Relaxed structures: Li2AuAgZn2

In Li2AuAgZn2, every Li atom was replaced by Na, Mg or Pd. Each began in the structure of Li2AuAgZn2, and the atoms and the lattice relaxed within its symmetry.

Pd2AuAgZn2 (P-6m2), held on the lattice of Li2AuAgZn2, relaxed in PBE (VASP):
{"group": "P-6m2", "cell": {"a": 4.551, "c": 5.409}, "sites": [["Ag", "1a", 0, 0, 0], ["Au", "1d", "1/3", "2/3", 0.5], ["Pd", "2i", "2/3", "1/3", 0.2495], ["Zn", "1b", 0, 0, 0.5], ["Zn", "1c", "1/3", "2/3", 0]]}
